Relaxed structures from a DFT study of Rh on Zr's site in ZrO2 (P21/c)

They can include metastable forms and reference structures, such as a clean host or a free molecule. Learned potentials proposed many of the starting structures, and made any amorphous part.

A periodic cell (O48RhZr23, charge -1), relaxed in r2SCAN:
72
Lattice="6.0144 -5.2253 -5.2696 6.0144 5.2253 -5.2696 3.4302 0 10.5104" pbc="T T T"
O 8.52 0.873 -7.06
Zr 10.259 -0.227 -6.793
Zr 7.317 -2.888 -6.353
Zr 7.34 2.435 -6.364
O 9.053 -1.768 -6.059
O 10.922 1.263 -5.407
O 11.378 -1.288 -5.157
O 6.252 -1.227 -5.151
O 6.256 4.071 -5.143
O 8.014 -3.565 -4.416
O 8.085 1.763 -4.445
Zr 9.738 -2.451 -4.164
Zr 9.837 2.832 -4.18
Zr 12.053 0.201 -3.764
Zr 6.907 0.238 -3.746
O 8.631 -0.869 -3.456
O 5.343 -3.934 -2.781
O 10.477 1.338 -2.771
O 5.343 1.37 -2.751
O 5.83 -1.353 -2.53
O 10.956 -1.354 -2.53
O 5.88 3.877 -2.501
O 12.793 0.871 -1.86
O 7.708 -4.331 -1.795
O 2.526 0.862 -1.836
O 7.665 0.867 -1.817
Zr 4.248 -0.224 -1.545
Zr 9.403 -0.219 -1.541
Zr 14.573 -0.168 -1.548
Zr 6.476 -2.832 -1.137
Zr 6.487 2.387 -1.094
O 3.085 -1.756 -0.837
O 8.219 -1.743 -0.833
O 8.219 3.493 -0.822
O 4.911 1.255 -0.12
O 10.058 1.269 -0.128
O 5.412 -1.275 0.094
O 10.548 -1.264 0.106
O 7.239 -3.502 0.785
O 7.252 1.73 0.805
O 12.387 1.73 0.8
Zr 8.973 -2.401 1.081
Zr 8.974 2.847 1.096
Zr 6.055 0.216 1.508
Zr 11.202 0.22 1.527
O 2.7 -0.888 1.806
O 7.786 -0.885 1.803
O 12.925 -0.894 1.833
Rh 0.984 0.101 1.8
O 7.772 4.344 1.802
O 9.667 -3.904 2.429
O 4.49 1.329 2.502
O 9.636 1.351 2.501
O 4.99 -1.353 2.737
O 10.099 -1.359 2.737
O 10.118 3.886 2.721
O 6.827 0.902 3.411
Zr 3.425 -0.236 3.724
Zr 8.542 -0.22 3.727
Zr 5.647 2.406 4.141
Zr 5.632 -2.841 4.153
O 7.301 -1.676 4.444
O 7.363 3.526 4.437
O 9.026 -3.772 4.915
O 4.076 1.272 5.108
O 9.198 1.31 5.124
O 4.532 -1.268 5.365
O 6.415 1.752 6.045
Zr 8.157 -2.442 6.326
Zr 8.158 2.904 6.332
Zr 5.244 0.226 6.748
O 6.948 -0.888 7.055

A periodic cell (O48RhZr23, charge +1, atomic moments summing to 1.9 μB), relaxed in r2SCAN:
72
Lattice="6.0144 -5.2253 -5.2696 6.0144 5.2253 -5.2696 3.4302 0 10.5104" pbc="T T T"
O 8.543 0.908 -7.087
Zr 10.23 -0.231 -6.793
Zr 7.347 2.429 -6.371
O 9.04 -1.763 -6.031
O 10.906 1.289 -5.419
O 11.379 -1.276 -5.168
O 6.247 -1.232 -5.16
O 6.286 4.091 -5.102
O 8.105 1.736 -4.46
O 7.974 -3.617 -4.409
Zr 9.828 -2.399 -4.151
Zr 9.834 2.8 -4.199
Zr 12.079 0.217 -3.771
Zr 6.903 0.235 -3.744
O 8.611 -0.917 -3.451
O 5.4 -3.934 -2.809
O 10.487 1.331 -2.786
O 5.35 1.4 -2.742
O 10.971 -1.353 -2.551
O 5.804 -1.342 -2.532
O 5.909 3.95 -2.532
O 7.672 -4.359 -1.861
O 12.813 0.894 -1.873
O 2.511 0.897 -1.808
O 7.675 0.877 -1.83
Zr 9.406 -0.215 -1.551
Zr 14.569 -0.169 -1.55
Zr 4.234 -0.195 -1.538
Zr 6.461 -2.789 -1.126
Zr 6.51 2.399 -1.104
O 8.216 -1.749 -0.851
O 3.067 -1.72 -0.802
O 8.225 3.518 -0.837
O 4.902 1.273 -0.113
O 10.061 1.28 -0.142
O 5.403 -1.273 0.095
O 10.543 -1.256 0.089
O 7.251 -3.51 0.743
O 7.248 1.743 0.789
O 12.393 1.733 0.782
Zr 8.967 -2.382 1.07
Zr 8.979 2.85 1.096
Zr 6.057 0.23 1.501
Zr 11.2 0.233 1.507
Rh 0.979 0.171 1.721
O 2.57 -0.883 1.818
O 7.77 -0.881 1.799
O 12.919 -0.897 1.847
O 7.78 4.35 1.8
O 9.644 -3.871 2.452
O 4.463 1.333 2.503
O 9.64 1.356 2.495
O 4.914 -1.346 2.715
O 10.099 -1.333 2.725
O 10.114 3.899 2.739
O 6.808 0.9 3.408
Zr 8.534 -0.194 3.717
Zr 3.455 -0.215 3.756
Zr 5.627 -2.838 4.142
Zr 10.718 -2.833 4.113
Zr 5.653 2.416 4.151
O 7.316 -1.686 4.435
O 7.386 3.523 4.442
O 9.079 -3.82 4.995
O 4.068 1.28 5.118
O 9.205 1.321 5.126
O 4.54 -1.257 5.371
O 6.405 1.761 6.053
Zr 8.119 -2.399 6.317
Zr 8.142 2.894 6.342
Zr 5.225 0.24 6.769
O 6.927 -0.865 7.069

A periodic cell (O48RhZr23, charge +3, atomic moments summing to 1.9 μB), relaxed in r2SCAN:
72
Lattice="6.0144 -5.2253 -5.2696 6.0144 5.2253 -5.2696 3.4302 0 10.5104" pbc="T T T"
O 8.563 0.907 -7.089
Zr 10.229 -0.234 -6.759
Zr 7.38 2.39 -6.371
O 9.088 -1.774 -5.939
O 10.934 1.309 -5.432
O 6.28 -1.207 -5.204
O 11.451 -1.233 -5.133
O 6.174 4.113 -5.007
O 7.151 -3.741 -4.615
O 8.139 1.721 -4.453
Zr 9.877 2.78 -4.216
Zr 10.022 -2.311 -4.119
Zr 6.948 0.204 -3.755
Zr 12.145 0.262 -3.757
O 8.642 -0.992 -3.423
O 5.325 -4.094 -2.866
O 10.554 1.333 -2.78
O 5.375 1.305 -2.742
O 5.806 -1.399 -2.546
O 11.053 -1.322 -2.534
O 5.843 3.808 -2.436
O 7.67 -4.327 -1.904
O 12.928 0.959 -1.869
O 7.721 0.855 -1.847
O 2.559 0.952 -1.829
Zr 14.561 -0.236 -1.575
Zr 4.244 -0.2 -1.53
Zr 9.445 -0.218 -1.545
Zr 6.518 -2.794 -1.133
Zr 6.555 2.314 -1.079
O 3.039 -1.685 -0.758
O 8.223 -1.717 -0.827
O 8.227 3.506 -0.844
O 4.9 1.288 -0.09
O 10.108 1.288 -0.149
O 5.408 -1.265 0.091
O 10.565 -1.259 0.079
O 7.286 -3.508 0.728
O 12.483 1.69 0.746
O 7.271 1.711 0.803
Zr 8.97 -2.365 1.061
Zr 9 2.822 1.09
Zr 6.054 0.202 1.523
Zr 11.244 0.238 1.478
O 2.468 -0.861 1.762
O 7.745 -0.913 1.838
Rh 0.801 -0.05 1.81
O 7.813 4.332 1.829
O 12.882 -0.99 1.919
O 9.659 -3.85 2.45
O 4.439 1.359 2.501
O 9.673 1.351 2.481
O 4.853 -1.323 2.706
O 10.109 -1.275 2.664
O 10.129 3.892 2.778
O 6.801 0.895 3.415
Zr 8.533 -0.166 3.712
Zr 3.412 -0.189 3.779
Zr 10.838 -2.689 3.925
Zr 5.646 -2.811 4.139
Zr 5.647 2.399 4.161
O 7.349 -1.677 4.476
O 7.386 3.507 4.466
O 9.338 -3.762 5.019
O 4.06 1.269 5.122
O 9.225 1.337 5.125
O 4.549 -1.269 5.377
O 6.388 1.707 6.043
Zr 8.114 -2.334 6.337
Zr 8.085 2.791 6.376
Zr 5.197 0.214 6.78
O 6.902 -0.906 7.109

A periodic cell (O48RhZr23, charge +3, atomic moments summing to 3.6 μB), relaxed in r2SCAN:
72
Lattice="6.0144 -5.2253 -5.2696 6.0144 5.2253 -5.2696 3.4302 0 10.5104" pbc="T T T"
O 8.575 0.921 -7.101
Zr 10.222 -0.267 -6.776
Zr 7.385 2.402 -6.395
O 9.023 -1.768 -6.002
O 10.916 1.281 -5.45
O 11.374 -1.294 -5.165
O 6.243 -1.202 -5.175
O 6.287 4.252 -5
O 8.117 1.741 -4.455
O 7.912 -3.731 -4.412
Zr 9.879 2.76 -4.208
Zr 9.855 -2.411 -4.145
Zr 12.083 0.2 -3.785
Zr 6.912 0.226 -3.741
O 8.596 -0.965 -3.444
O 5.458 -3.997 -2.882
O 10.482 1.299 -2.799
O 5.355 1.37 -2.734
O 10.984 -1.374 -2.558
O 5.798 -1.372 -2.54
O 5.915 3.912 -2.501
O 12.797 0.897 -1.889
O 7.676 -4.41 -1.816
O 2.518 0.909 -1.8
O 7.684 0.856 -1.824
Zr 9.42 -0.224 -1.554
Zr 14.549 -0.127 -1.567
Zr 4.246 -0.2 -1.536
Zr 6.482 -2.786 -1.131
Zr 6.524 2.362 -1.08
O 8.225 -1.766 -0.853
O 3.048 -1.686 -0.762
O 8.226 3.502 -0.818
O 4.903 1.259 -0.1
O 10.066 1.272 -0.142
O 5.415 -1.289 0.089
O 10.555 -1.263 0.08
O 7.251 -3.514 0.747
O 7.255 1.717 0.81
O 12.417 1.708 0.767
Zr 8.97 -2.392 1.065
Zr 8.98 2.832 1.117
Zr 6.045 0.205 1.512
Zr 11.207 0.218 1.489
O 2.545 -0.927 1.849
O 7.761 -0.902 1.818
Rh 0.987 0.095 1.771
O 7.784 4.348 1.799
O 12.923 -0.927 1.868
O 9.652 -3.884 2.424
O 4.428 1.301 2.505
O 9.66 1.337 2.491
O 4.904 -1.364 2.715
O 10.099 -1.33 2.707
O 10.105 3.896 2.784
O 6.813 0.911 3.412
Zr 8.55 -0.171 3.71
Zr 3.48 -0.231 3.805
Zr 5.61 -2.851 4.142
Zr 10.697 -2.814 4.071
Zr 5.662 2.427 4.157
O 7.279 -1.636 4.457
O 7.421 3.53 4.466
O 9.022 -3.713 4.885
O 4.1 1.273 5.122
O 9.227 1.368 5.122
O 4.541 -1.275 5.393
O 6.421 1.747 6.066
Zr 8.129 -2.402 6.3
Zr 8.133 2.856 6.36
Zr 5.22 0.222 6.781
O 6.907 -0.896 7.089

A periodic cell (O48RhZr23, charge -3), relaxed in r2SCAN:
72
Lattice="6.0144 -5.2253 -5.2696 6.0144 5.2253 -5.2696 3.4302 0 10.5104" pbc="T T T"
O 8.467 0.78 -7.042
Zr 10.337 -0.2 -6.83
Zr 7.359 2.374 -6.384
Zr 7.417 -2.899 -6.288
O 9.11 -1.72 -6.081
O 10.932 1.247 -5.308
O 6.265 -1.285 -5.15
O 6.175 3.768 -5.23
O 11.469 -1.253 -5.137
O 8.089 1.78 -4.436
O 8.1 -3.281 -4.335
Zr 9.846 -2.351 -4.179
Zr 9.84 2.856 -4.175
Zr 4.728 -2.462 -4.111
Zr 6.926 0.206 -3.769
Zr 12.079 0.236 -3.718
O 8.714 -0.78 -3.473
O 5.367 1.28 -2.788
O 10.494 1.366 -2.723
O 5.11 -3.753 -2.575
O 5.891 -1.328 -2.539
O 10.987 -1.326 -2.51
O 5.689 3.745 -2.457
O 2.66 0.959 -1.936
O 7.666 0.858 -1.813
O 12.823 0.859 -1.803
O 7.647 -4.358 -1.619
Zr 4.269 -0.238 -1.564
Zr 9.394 -0.22 -1.528
Zr 14.613 -0.234 -1.528
Zr 6.467 -2.875 -1.129
Zr 6.473 2.39 -1.132
O 3.132 -1.822 -0.901
O 8.245 3.434 -0.886
O 8.234 -1.744 -0.83
O 4.917 1.27 -0.135
O 10.049 1.258 -0.121
O 5.415 -1.258 0.092
O 10.552 -1.272 0.112
Rh 1.158 0.205 0.66
O 7.239 1.755 0.824
O 12.344 1.762 0.83
O 7.213 -3.426 0.891
Zr 8.982 -2.417 1.094
Zr 8.983 2.84 1.066
Zr 6.054 0.215 1.513
Zr 11.206 0.207 1.53
O 2.724 -0.765 1.646
O 7.805 -0.857 1.779
O 12.916 -0.871 1.771
O 7.823 4.367 1.792
O 9.677 -3.931 2.483
O 9.613 1.349 2.492
O 4.506 1.368 2.497
O 10.096 -1.393 2.732
O 4.977 -1.346 2.714
O 10.173 3.866 2.693
O 6.816 0.855 3.43
Zr 3.275 -0.176 3.627
Zr 8.552 -0.264 3.728
Zr 5.635 2.382 4.14
Zr 5.624 -2.824 4.156
O 7.348 -1.748 4.422
O 7.313 3.503 4.421
O 9.052 -3.911 5.094
O 9.206 1.209 5.115
O 4.053 1.267 5.122
O 4.527 -1.264 5.338
O 6.397 1.718 6.017
Zr 8.114 2.842 6.375
Zr 5.219 0.208 6.743
O 6.955 -0.89 7.032

A periodic cell (O48RhZr23, charge -2, atomic moments summing to 1 μB), relaxed in r2SCAN:
72
Lattice="6.0144 -5.2253 -5.2696 6.0144 5.2253 -5.2696 3.4302 0 10.5104" pbc="T T T"
O 8.507 0.873 -7.072
Zr 10.273 -0.223 -6.814
Zr 7.33 2.435 -6.362
Zr 7.354 -2.876 -6.337
O 9.071 -1.718 -6.094
O 10.929 1.262 -5.396
O 6.253 -1.229 -5.155
O 6.227 3.986 -5.186
O 11.409 -1.267 -5.14
O 8.074 -3.409 -4.473
O 8.088 1.764 -4.446
Zr 9.764 -2.416 -4.187
Zr 9.843 2.836 -4.183
Zr 6.916 0.229 -3.754
Zr 12.059 0.211 -3.75
O 8.659 -0.836 -3.455
O 5.314 -3.92 -2.754
O 5.339 1.288 -2.776
O 10.48 1.348 -2.762
O 5.85 -1.371 -2.539
O 10.968 -1.337 -2.511
O 5.71 3.742 -2.448
O 2.539 0.86 -1.842
O 7.664 0.867 -1.816
O 12.797 0.865 -1.838
O 7.747 -4.293 -1.72
Zr 4.255 -0.24 -1.56
Zr 9.401 -0.218 -1.535
Zr 14.583 -0.184 -1.532
Zr 6.483 -2.843 -1.133
Zr 6.464 2.369 -1.102
O 3.088 -1.766 -0.844
O 8.216 -1.723 -0.816
O 8.206 3.483 -0.833
O 4.906 1.253 -0.13
O 10.055 1.274 -0.129
O 5.415 -1.268 0.087
O 10.544 -1.263 0.112
O 7.224 -3.47 0.83
O 7.242 1.735 0.819
O 12.382 1.742 0.8
Zr 8.975 -2.401 1.091
Zr 8.965 2.847 1.088
Zr 6.052 0.216 1.515
Zr 11.201 0.229 1.527
O 2.728 -0.885 1.796
O 7.791 -0.873 1.803
O 12.907 -0.876 1.791
Rh 0.982 0.1 1.817
O 7.783 4.353 1.803
O 9.671 -3.911 2.432
O 4.496 1.339 2.495
O 9.618 1.359 2.498
O 5.018 -1.353 2.732
O 10.097 -1.355 2.736
O 10.13 3.885 2.705
O 6.822 0.896 3.421
Zr 3.396 -0.233 3.706
Zr 8.542 -0.224 3.726
Zr 5.636 2.403 4.141
Zr 5.638 -2.837 4.151
O 7.31 -1.683 4.444
O 7.336 3.523 4.433
O 9.045 -3.787 4.925
O 4.079 1.273 5.115
O 9.198 1.289 5.118
O 4.521 -1.266 5.352
O 6.41 1.738 6.045
Zr 8.172 -2.461 6.331
Zr 8.141 2.882 6.338
Zr 5.236 0.217 6.747
O 6.944 -0.906 7.051

A periodic cell (O48RhZr23, atomic moments summing to 1 μB), relaxed in r2SCAN:
72
Lattice="6.0144 -5.2253 -5.2696 6.0144 5.2253 -5.2696 3.4302 0 10.5104" pbc="T T T"
O 8.534 0.883 -7.069
Zr 10.249 -0.232 -6.787
Zr 7.321 -2.873 -6.358
Zr 7.343 2.421 -6.368
O 9.054 -1.771 -6.056
O 10.91 1.276 -5.403
O 11.382 -1.285 -5.165
O 6.249 -1.241 -5.15
O 6.272 4.058 -5.13
O 8.037 -3.571 -4.432
O 8.092 1.75 -4.449
Zr 9.764 -2.44 -4.159
Zr 9.825 2.819 -4.183
Zr 12.061 0.2 -3.764
Zr 6.908 0.231 -3.741
O 8.631 -0.876 -3.456
O 5.372 -3.944 -2.775
O 10.488 1.338 -2.775
O 5.345 1.381 -2.744
O 5.816 -1.353 -2.525
O 10.963 -1.355 -2.533
O 5.894 3.914 -2.531
O 7.694 -4.327 -1.882
O 12.814 0.883 -1.863
O 2.526 0.874 -1.834
O 7.671 0.874 -1.822
Zr 4.244 -0.213 -1.537
Zr 9.402 -0.221 -1.544
Zr 14.572 -0.185 -1.548
Zr 6.472 -2.817 -1.124
Zr 6.498 2.395 -1.099
O 3.075 -1.742 -0.816
O 8.216 -1.745 -0.834
O 8.219 3.515 -0.826
O 4.918 1.259 -0.117
O 10.065 1.269 -0.135
O 5.404 -1.281 0.104
O 10.545 -1.267 0.103
O 7.255 -3.527 0.754
O 7.258 1.729 0.794
O 12.392 1.728 0.796
Zr 8.972 -2.397 1.083
Zr 8.979 2.845 1.094
Zr 6.061 0.222 1.506
Zr 11.203 0.219 1.52
Rh 0.955 0.141 1.724
O 2.612 -0.867 1.806
O 7.774 -0.897 1.808
O 12.926 -0.897 1.837
O 7.773 4.336 1.806
O 9.649 -3.892 2.463
O 4.487 1.33 2.506
O 9.639 1.348 2.497
O 10.103 -1.352 2.737
O 4.934 -1.348 2.729
O 10.117 3.887 2.729
O 6.82 0.891 3.415
Zr 3.434 -0.219 3.738
Zr 8.544 -0.217 3.725
Zr 5.63 -2.843 4.15
Zr 5.647 2.404 4.145
O 7.327 -1.707 4.441
O 7.373 3.515 4.44
O 9.09 -3.851 5.022
O 4.064 1.272 5.117
O 9.203 1.303 5.126
O 4.539 -1.265 5.367
O 6.404 1.75 6.049
Zr 8.138 -2.423 6.333
Zr 8.145 2.886 6.339
Zr 5.232 0.229 6.763
O 6.937 -0.883 7.063

A periodic cell (O48RhZr23, charge +2, atomic moments summing to 2.8 μB), relaxed in r2SCAN:
72
Lattice="6.0144 -5.2253 -5.2696 6.0144 5.2253 -5.2696 3.4302 0 10.5104" pbc="T T T"
O 8.559 0.918 -7.09
Zr 10.211 -0.26 -6.778
Zr 7.373 2.408 -6.391
O 9.023 -1.769 -6.009
O 10.908 1.288 -5.447
O 11.373 -1.28 -5.168
O 6.245 -1.197 -5.175
O 6.292 4.236 -5.009
O 7.914 -3.699 -4.401
O 8.103 1.762 -4.445
Zr 9.845 -2.395 -4.151
Zr 9.872 2.769 -4.211
Zr 12.089 0.213 -3.784
Zr 6.905 0.235 -3.744
O 8.605 -0.935 -3.453
O 5.454 -3.972 -2.867
O 10.483 1.311 -2.8
O 5.352 1.388 -2.738
O 10.983 -1.365 -2.558
O 5.8 -1.358 -2.543
O 5.914 3.929 -2.506
O 12.796 0.901 -1.891
O 7.669 -4.405 -1.821
O 2.508 0.907 -1.802
O 7.674 0.854 -1.823
Zr 9.416 -0.215 -1.556
Zr 14.552 -0.114 -1.564
Zr 4.231 -0.197 -1.542
Zr 6.475 -2.778 -1.134
Zr 6.524 2.372 -1.088
O 8.232 -1.772 -0.87
O 3.048 -1.691 -0.763
O 8.229 3.506 -0.834
O 4.899 1.268 -0.107
O 10.064 1.282 -0.147
O 5.412 -1.279 0.086
O 10.551 -1.251 0.082
O 7.246 -3.503 0.738
O 7.247 1.741 0.797
O 12.409 1.72 0.77
Zr 8.963 -2.38 1.062
Zr 8.975 2.845 1.112
Zr 6.051 0.223 1.502
Zr 11.203 0.233 1.491
O 2.546 -0.903 1.839
O 7.763 -0.882 1.797
Rh 0.988 0.116 1.761
O 7.786 4.36 1.796
O 12.923 -0.907 1.867
O 9.654 -3.874 2.412
O 4.421 1.312 2.496
O 9.652 1.35 2.487
O 4.899 -1.353 2.712
O 10.091 -1.323 2.707
O 10.103 3.903 2.783
O 6.803 0.927 3.393
Zr 8.524 -0.18 3.709
Zr 3.479 -0.224 3.802
Zr 5.628 -2.834 4.144
Zr 10.687 -2.817 4.072
Zr 5.671 2.432 4.153
O 7.274 -1.628 4.45
O 7.426 3.54 4.463
O 9.034 -3.724 4.898
O 4.101 1.282 5.112
O 9.219 1.364 5.119
O 4.535 -1.264 5.392
O 6.414 1.765 6.06
Zr 8.123 -2.391 6.283
Zr 8.123 2.872 6.354
Zr 5.231 0.233 6.777
O 6.916 -0.881 7.089

A periodic cell (O48RhZr23, charge +5), relaxed in r2SCAN:
72
Lattice="6.0144 -5.2253 -5.2696 6.0144 5.2253 -5.2696 3.4302 0 10.5104" pbc="T T T"
O 8.588 0.931 -7.088
Zr 10.219 -0.252 -6.729
Zr 7.373 2.385 -6.382
O 9.078 -1.766 -5.923
O 10.933 1.323 -5.438
O 6.28 -1.209 -5.217
O 11.447 -1.239 -5.136
O 6.184 4.123 -4.976
O 7.147 -3.787 -4.629
O 8.139 1.736 -4.441
Zr 9.889 2.783 -4.208
Zr 10.022 -2.323 -4.108
Zr 6.951 0.185 -3.751
Zr 12.139 0.258 -3.77
O 8.647 -0.986 -3.42
O 5.321 -4.157 -2.929
O 10.555 1.333 -2.783
O 5.38 1.288 -2.729
O 5.802 -1.421 -2.558
O 11.067 -1.321 -2.539
O 5.839 3.791 -2.442
O 7.62 -4.357 -1.908
O 12.931 0.98 -1.891
O 7.729 0.853 -1.845
O 2.568 0.967 -1.834
Zr 14.554 -0.212 -1.604
Zr 4.243 -0.183 -1.526
Zr 9.472 -0.202 -1.548
Zr 6.531 -2.76 -1.108
Zr 6.553 2.303 -1.069
O 8.213 3.51 -0.851
O 8.232 -1.702 -0.825
O 2.995 -1.636 -0.714
O 4.902 1.285 -0.075
O 10.123 1.297 -0.146
O 5.413 -1.27 0.083
O 10.579 -1.253 0.073
O 7.313 -3.522 0.717
O 12.51 1.675 0.729
O 7.292 1.687 0.797
Zr 8.993 -2.366 1.061
Zr 9.013 2.809 1.092
Zr 6.043 0.202 1.532
Zr 11.249 0.237 1.47
O 7.733 -0.932 1.844
O 2.42 -0.849 1.753
Rh 0.751 -0.072 1.804
O 7.808 4.326 1.819
O 12.897 -0.991 1.934
O 9.657 -3.848 2.456
O 9.685 1.345 2.48
O 4.426 1.355 2.518
O 4.833 -1.316 2.703
O 10.117 -1.267 2.652
O 10.124 3.895 2.781
O 6.811 0.913 3.405
Zr 8.545 -0.149 3.703
Zr 3.412 -0.173 3.788
Zr 10.835 -2.679 3.921
Zr 5.639 -2.801 4.129
Zr 5.655 2.408 4.158
O 7.331 -1.644 4.479
O 7.42 3.513 4.479
O 9.356 -3.772 5.027
O 4.07 1.276 5.127
O 9.233 1.344 5.131
O 4.538 -1.265 5.371
O 6.385 1.709 6.05
Zr 8.107 -2.315 6.313
Zr 8.073 2.748 6.391
Zr 5.183 0.208 6.787
O 6.881 -0.923 7.129

A periodic cell (O48RhZr23, charge +5, atomic moments summing to 1.8 μB), relaxed in r2SCAN:
72
Lattice="6.0144 -5.2253 -5.2696 6.0144 5.2253 -5.2696 3.4302 0 10.5104" pbc="T T T"
O 8.586 0.927 -7.102
Zr 10.254 -0.233 -6.791
Zr 7.365 2.401 -6.389
O 9.04 -1.751 -6.038
O 10.918 1.304 -5.42
O 6.237 -1.278 -5.16
O 11.397 -1.272 -5.186
O 6.304 4.055 -5.103
O 8.054 -3.656 -4.468
O 8.133 1.724 -4.455
Zr 9.876 2.769 -4.212
Zr 9.898 -2.4 -4.144
Zr 12.085 0.203 -3.77
Zr 6.901 0.206 -3.733
O 8.596 -0.971 -3.451
O 5.409 -3.936 -2.807
O 10.521 1.316 -2.783
O 5.357 1.384 -2.723
O 10.993 -1.355 -2.552
O 5.889 3.971 -2.58
O 5.788 -1.344 -2.53
O 7.651 -4.33 -1.975
O 12.865 0.916 -1.86
O 2.527 0.921 -1.788
O 7.704 0.89 -1.845
Zr 14.558 -0.215 -1.562
Zr 4.261 -0.181 -1.515
Zr 9.427 -0.216 -1.55
Zr 6.484 -2.772 -1.12
Zr 6.518 2.401 -1.113
O 3.051 -1.689 -0.783
O 8.211 -1.728 -0.822
O 8.206 3.534 -0.843
O 4.913 1.28 -0.094
O 10.073 1.273 -0.144
O 5.408 -1.277 0.102
O 10.548 -1.274 0.087
O 7.296 -3.565 0.722
O 7.27 1.705 0.782
O 12.414 1.711 0.773
Zr 8.981 -2.394 1.089
Zr 9.007 2.812 1.089
Zr 6.038 0.21 1.518
Zr 11.197 0.21 1.495
Rh 0.879 0.202 1.576
O 2.409 -0.851 1.759
O 7.738 -0.924 1.829
O 12.917 -0.923 1.846
O 7.773 4.303 1.817
O 9.611 -3.871 2.544
O 4.447 1.327 2.524
O 9.649 1.335 2.498
O 4.82 -1.335 2.704
O 10.108 -1.323 2.717
O 10.115 3.89 2.745
O 6.81 0.894 3.425
Zr 8.553 -0.184 3.72
Zr 3.418 -0.184 3.781
Zr 5.6 -2.828 4.133
Zr 10.733 -2.789 4.11
Zr 5.629 2.412 4.163
O 7.338 -1.72 4.435
O 7.395 3.489 4.453
O 9.23 1.307 5.142
O 9.237 -4.001 5.24
O 4.059 1.269 5.156
O 4.539 -1.266 5.368
O 6.394 1.735 6.088
Zr 8.083 -2.367 6.345
Zr 8.132 2.83 6.361
Zr 5.175 0.212 6.798
O 6.895 -0.871 7.083

A periodic cell (O48RhZr23, charge +4, atomic moments summing to 2.8 μB), relaxed in r2SCAN:
72
Lattice="6.0144 -5.2253 -5.2696 6.0144 5.2253 -5.2696 3.4302 0 10.5104" pbc="T T T"
O 8.566 0.917 -7.093
Zr 10.21 -0.23 -6.75
Zr 7.382 2.386 -6.376
O 9.085 -1.772 -5.938
O 10.925 1.311 -5.426
O 6.28 -1.206 -5.206
O 11.449 -1.236 -5.148
O 6.177 4.165 -4.966
O 7.166 -3.79 -4.648
O 8.135 1.725 -4.45
Zr 9.877 2.765 -4.209
Zr 10.02 -2.313 -4.121
Zr 6.947 0.202 -3.753
Zr 12.144 0.252 -3.765
O 8.642 -0.991 -3.429
O 5.328 -4.076 -2.852
O 10.556 1.323 -2.779
O 5.376 1.322 -2.734
O 5.799 -1.384 -2.549
O 11.059 -1.327 -2.543
O 5.869 3.824 -2.433
O 7.645 -4.363 -1.933
O 12.935 0.969 -1.893
O 7.722 0.848 -1.841
O 2.559 0.967 -1.836
Zr 9.45 -0.218 -1.551
Zr 14.551 -0.225 -1.588
Zr 4.233 -0.187 -1.529
Zr 6.484 -2.753 -1.115
Zr 6.559 2.298 -1.067
O 8.225 -1.743 -0.852
O 8.216 3.53 -0.85
O 3.024 -1.662 -0.73
O 10.109 1.289 -0.151
O 4.902 1.281 -0.082
O 5.412 -1.274 0.089
O 10.562 -1.262 0.071
O 7.302 -3.54 0.686
O 12.493 1.677 0.735
O 7.279 1.708 0.801
Zr 8.971 -2.371 1.051
Zr 9.006 2.816 1.096
Zr 6.058 0.201 1.525
Zr 11.24 0.236 1.47
O 2.462 -0.881 1.793
O 7.741 -0.924 1.828
Rh 0.794 -0.049 1.847
O 7.812 4.324 1.827
O 12.892 -0.987 1.926
O 9.654 -3.845 2.454
O 4.418 1.349 2.506
O 9.676 1.352 2.479
O 4.863 -1.331 2.705
O 10.108 -1.269 2.655
O 10.125 3.898 2.791
O 6.797 0.898 3.406
Zr 8.533 -0.162 3.706
Zr 3.463 -0.206 3.794
Zr 10.833 -2.675 3.919
Zr 5.654 -2.821 4.139
Zr 5.654 2.405 4.156
O 7.347 -1.669 4.475
O 7.4 3.509 4.469
O 9.349 -3.762 5.041
O 4.073 1.266 5.127
O 9.226 1.351 5.124
O 4.552 -1.275 5.379
O 6.39 1.71 6.042
Zr 8.1 -2.32 6.331
Zr 8.07 2.781 6.377
Zr 5.191 0.217 6.789
O 6.888 -0.908 7.121

A periodic cell (O48RhZr23, charge +5), relaxed in r2SCAN:
72
Lattice="6.0144 -5.2253 -5.2696 6.0144 5.2253 -5.2696 3.4302 0 10.5104" pbc="T T T"
O 8.561 0.925 -7.096
Zr 10.226 -0.228 -6.788
Zr 7.408 2.426 -6.405
O 9.026 -1.756 -6.035
O 10.903 1.288 -5.426
O 11.361 -1.285 -5.19
O 6.177 -1.166 -5.134
O 6.181 4.473 -5.067
O 7.688 -3.661 -4.466
O 8.095 1.796 -4.44
Zr 9.871 2.768 -4.208
Zr 9.858 -2.395 -4.149
Zr 4.674 -2.352 -4.027
Zr 12.046 0.191 -3.798
Zr 6.912 0.26 -3.726
O 8.582 -0.956 -3.456
O 5.414 -3.949 -2.834
O 10.444 1.299 -2.791
O 5.351 1.428 -2.729
O 10.969 -1.405 -2.589
O 5.791 -1.328 -2.48
O 5.956 3.972 -2.533
O 7.693 -4.382 -1.823
O 12.662 0.721 -1.84
O 7.664 0.841 -1.791
O 2.496 0.919 -1.78
Zr 9.404 -0.253 -1.564
Zr 14.477 -0.167 -1.647
Zr 4.249 -0.136 -1.51
Zr 6.476 -2.762 -1.083
Zr 11.554 2.301 -1.149
Zr 6.519 2.374 -1.074
O 8.237 3.503 -0.864
O 8.238 -1.798 -0.843
O 3.074 -1.677 -0.789
O 4.891 1.276 -0.079
O 10.048 1.257 -0.147
O 5.417 -1.265 0.118
O 10.574 -1.274 0.059
O 7.229 -3.487 0.803
O 7.235 1.764 0.849
O 12.359 1.818 0.8
Zr 8.98 -2.389 1.081
Zr 8.998 2.828 1.101
Zr 6.072 0.188 1.529
Zr 11.237 0.224 1.465
O 7.803 4.375 1.741
O 2.526 -0.878 1.813
O 12.976 -0.852 1.823
O 7.819 -0.848 1.808
Rh 0.98 0.145 1.792
O 9.649 -3.877 2.465
O 4.437 1.299 2.507
O 9.648 1.327 2.498
O 4.92 -1.395 2.72
O 10.161 -1.304 2.695
O 10.107 3.887 2.744
O 6.75 0.697 3.563
Zr 8.63 -0.108 3.687
Zr 3.508 -0.218 3.794
Zr 10.748 -2.751 4.046
O 7.721 -2.262 4.182
Zr 5.663 2.403 4.157
O 7.459 3.423 4.369
O 8.609 -3.36 4.669
O 4.091 1.261 5.147
O 9.249 1.402 5.115
O 4.58 -1.288 5.358
O 6.383 1.828 6.113
Zr 8.124 2.876 6.32
Zr 5.201 0.242 6.782
O 6.948 -0.799 7.019
